Relaxed structures: FeSnPb

In FeSnPb, the spins of the Fe atoms were started parallel, alternating in sign from one plane of Fe to the next, or absent. Indices refer to the conventional cell of the ordered crystal (Ima2). On the tetragonal axes of the simpler crystal in which Pb and Sn aren't told apart, (001) is of the type {100}, (100) is of the type {001} and (110) is of the type {101}. The atoms, the lattice and the sizes of the moments relaxed in each state.

FeSnPb (Ima2), spins ferromagnetic, relaxed in r2SCAN:
{"group": "Ima2", "cell": {"a": 5.421, "b": 6.905, "c": 6.886}, "sites": [["Fe", "4a", 0, 0, 0.2435], ["Pb", "4b", 0.25, 0.6586, 0.0907], ["Sn", "4b", 0.25, 0.1667, 0.9158]]}

FeSnPb (Ima2), spins ferromagnetic, relaxed in PBEsol:
{"group": "Ima2", "cell": {"a": 5.356, "b": 6.642, "c": 6.632}, "sites": [["Fe", "4a", 0, 0, 0.2437], ["Pb", "4b", 0.25, 0.6593, 0.0902], ["Sn", "4b", 0.25, 0.1664, 0.9161]]}

FeSnPb (Ima2), spins ferromagnetic, relaxed in HISS:
{"group": "Ima2", "cell": {"a": 5.511, "b": 6.951, "c": 6.932}, "sites": [["Fe", "4a", 0, 0, 0.2435], ["Pb", "4b", 0.25, 0.6579, 0.0915], ["Sn", "4b", 0.25, 0.1669, 0.915]]}

FeSnPb (Ima2), spins ferromagnetic, relaxed in HSE06:
{"group": "Ima2", "cell": {"a": 5.495, "b": 6.933, "c": 6.917}, "sites": [["Fe", "4a", 0, 0, 0.2435], ["Pb", "4b", 0.25, 0.6575, 0.0923], ["Sn", "4b", 0.25, 0.1654, 0.9142]]}

FeSnPb (Ima2), spins alternating (001) planes, relaxed in r2SCAN:
{"group": "Ima2", "cell": {"a": 5.425, "b": 6.825, "c": 6.811}, "sites": [["Fe", "4a", 0, 0, 0.2571], ["Pb", "4b", 0.25, 0.6578, 0.4079], ["Sn", "4b", 0.25, 0.1652, 0.585]]}

FeSnPb (Ima2), spins alternating (001) planes, relaxed in PBEsol:
{"group": "Ima2", "cell": {"a": 5.362, "b": 6.619, "c": 6.607}, "sites": [["Fe", "4a", 0, 0, 0.2574], ["Pb", "4b", 0.25, 0.6585, 0.409], ["Sn", "4b", 0.25, 0.1674, 0.5836]]}

FeSnPb (Ima2), spins alternating (001) planes, relaxed in HISS:
{"group": "Ima2", "cell": {"a": 5.513, "b": 6.937, "c": 6.926}, "sites": [["Fe", "4a", 0, 0, 0.2559], ["Pb", "4b", 0.25, 0.6575, 0.4077], ["Sn", "4b", 0.25, 0.1644, 0.5864]]}

FeSnPb (Ima2), spins alternating (001) planes, relaxed in HSE06:
{"group": "Ima2", "cell": {"a": 5.492, "b": 6.918, "c": 6.906}, "sites": [["Fe", "4a", 0, 0, 0.2559], ["Pb", "4b", 0.25, 0.6572, 0.4074], ["Sn", "4b", 0.25, 0.1639, 0.5867]]}

FeSnPb (Ima2), spins alternating (100) planes, relaxed in r2SCAN:
{"group": "Ima2", "cell": {"a": 5.568, "b": 6.816, "c": 6.777}, "sites": [["Fe", "4a", 0, 0, 0.2341], ["Pb", "4b", 0.25, 0.6595, 0.0964], ["Sn", "4b", 0.25, 0.1718, 0.9195]]}

FeSnPb (Ima2), spins alternating (100) planes, relaxed in PBEsol:
{"group": "Ima2", "cell": {"a": 5.521, "b": 6.499, "c": 6.484}, "sites": [["Fe", "4a", 0, 0, 0.2427], ["Pb", "4b", 0.25, 0.6622, 0.0871], ["Sn", "4b", 0.25, 0.1715, 0.9202]]}

FeSnPb (Ima2), spins alternating (100) planes, relaxed in HISS:
{"group": "Ima2", "cell": {"a": 5.605, "b": 7.055, "c": 6.97}, "sites": [["Fe", "4a", 0, 0, 0.2644], ["Pb", "4b", 0.25, 0.6488, 0.4026], ["Sn", "4b", 0.25, 0.179, 0.583]]}

FeSnPb (Ima2), spins alternating (100) planes, relaxed in HSE06:
{"group": "Ima2", "cell": {"a": 5.58, "b": 7.08, "c": 6.993}, "sites": [["Fe", "4a", 0, 0, 0.264], ["Pb", "4b", 0.25, 0.6501, 0.4035], ["Sn", "4b", 0.25, 0.1787, 0.5826]]}

FeSnPb (Ima2), spins alternating (110) planes, relaxed in r2SCAN:
{"group": "Ima2", "cell": {"a": 5.533, "b": 6.8, "c": 6.768}, "sites": [["Fe", "4a", 0, 0, 0.2587], ["Pb", "4b", 0.25, 0.1612, 0.9108], ["Sn", "4b", 0.25, 0.6699, 0.0806]]}

FeSnPb (Ima2), spins alternating (110) planes, relaxed in PBEsol:
{"group": "Ima2", "cell": {"a": 5.478, "b": 6.584, "c": 6.57}, "sites": [["Fe", "4a", 0, 0, 0.2564], ["Pb", "4b", 0.25, 0.162, 0.9128], ["Sn", "4b", 0.25, 0.6704, 0.0808]]}

FeSnPb (Ima2), no spin, relaxed in r2SCAN:
{"group": "Ima2", "cell": {"a": 5.528, "b": 6.475, "c": 6.463}, "sites": [["Fe", "4a", 0, 0, 0.2573], ["Pb", "4b", 0.25, 0.1627, 0.9133], ["Sn", "4b", 0.25, 0.6715, 0.0794]]}

FeSnPb (Ima2), no spin, relaxed in PBEsol:
{"group": "Ima2", "cell": {"a": 5.475, "b": 6.439, "c": 6.427}, "sites": [["Fe", "4a", 0, 0, 0.2568], ["Pb", "4b", 0.25, 0.1623, 0.9128], ["Sn", "4b", 0.25, 0.6706, 0.0804]]}

FeSnPb (Ima2), no spin, relaxed in HISS:
{"group": "Ima2", "cell": {"a": 5.511, "b": 6.478, "c": 6.513}, "sites": [["Fe", "4a", 0, 0, 0.2435], ["Pb", "4b", 0.25, 0.1735, 0.92], ["Sn", "4b", 0.25, 0.6654, 0.0865]]}

FeSnPb (Ima2), no spin, relaxed in HSE06:
{"group": "Ima2", "cell": {"a": 5.511, "b": 6.465, "c": 6.463}, "sites": [["Fe", "4a", 0, 0, 0.2504], ["Pb", "4b", 0.25, 0.1672, 0.9175], ["Sn", "4b", 0.25, 0.6676, 0.0821]]}
